Relaxed structures: Ga2AlP2As

In Ga2AlP2As, one As atom in 4 was replaced by Se, Sn or Te. All runs used one cell of 24 atoms, in which the atoms and the lattice relaxed.

Se substituting for As in Ga2AlP2As (P3m1), 1 in 4, relaxed in PBEsol (VASP):
{"group": "P3m1", "cell": {"a": 7.835, "c": 9.577}, "sites": [["Al", "1b", "1/3", "2/3", 0.6774], ["Al", "3d", 0.3428, 0.1714, 0.6778], ["As", "3d", 0.0024, 0.5012, 0.5811], ["Ga", "1a", 0, 0, 0.3096], ["Ga", "1c", "2/3", "1/3", 0.9982], ["Ga", "3d", 0.1673, 0.3346, 0.0009], ["Ga", "3d", 0.5013, 0.0025, 0.3239], ["P", "1b", "1/3", "2/3", 0.9231], ["P", "1c", "2/3", "1/3", 0.2451], ["P", "3d", 0.1681, 0.3361, 0.2483], ["P", "3d", 0.3319, 0.1659, 0.9225], ["Se", "1a", 0, 0, 0.5828]]}

Sn substituting for As in Ga2AlP2As (P3m1), 1 in 4, spin-polarized, relaxed in PBEsol (VASP):
{"group": "P3m1", "cell": {"a": 7.817, "c": 9.731}, "sites": [["Al", "1b", "1/3", "2/3", 0.6723], ["Al", "3d", 0.3485, 0.1742, 0.6836], ["As", "3d", 0.001, 0.5005, 0.5796], ["Ga", "1a", 0, 0, 0.3131], ["Ga", "1c", "2/3", "1/3", 0.0114], ["Ga", "3d", 0.0013, 0.5007, 0.3249], ["Ga", "3d", 0.1686, 0.3372, 0.9988], ["P", "1b", "1/3", "2/3", 0.9143], ["P", "1c", "2/3", "1/3", 0.2524], ["P", "3d", 0.1681, 0.3362, 0.2411], ["P", "3d", 0.3378, 0.1689, 0.926], ["Sn", "1a", 0, 0, 0.5748]]}

Te substituting for As in Ga2AlP2As (P3m1), 1 in 4, relaxed in PBEsol (VASP):
{"group": "P3m1", "cell": {"a": 7.885, "c": 9.638}, "sites": [["Al", "1b", "1/3", "2/3", 0.6768], ["Al", "3d", 0.3578, 0.1789, 0.6829], ["As", "3d", 0.0034, 0.5017, 0.5807], ["Ga", "1a", 0, 0, 0.2982], ["Ga", "1c", "2/3", "1/3", 0.0046], ["Ga", "3d", 0.1684, 0.3367, 0.9989], ["Ga", "3d", 0.5009, 0.0019, 0.3235], ["P", "1b", "1/3", "2/3", 0.9205], ["P", "1c", "2/3", "1/3", 0.2489], ["P", "3d", 0.1691, 0.3383, 0.2451], ["P", "3d", 0.3345, 0.1673, 0.9258], ["Te", "1a", 0, 0, 0.5802]]}
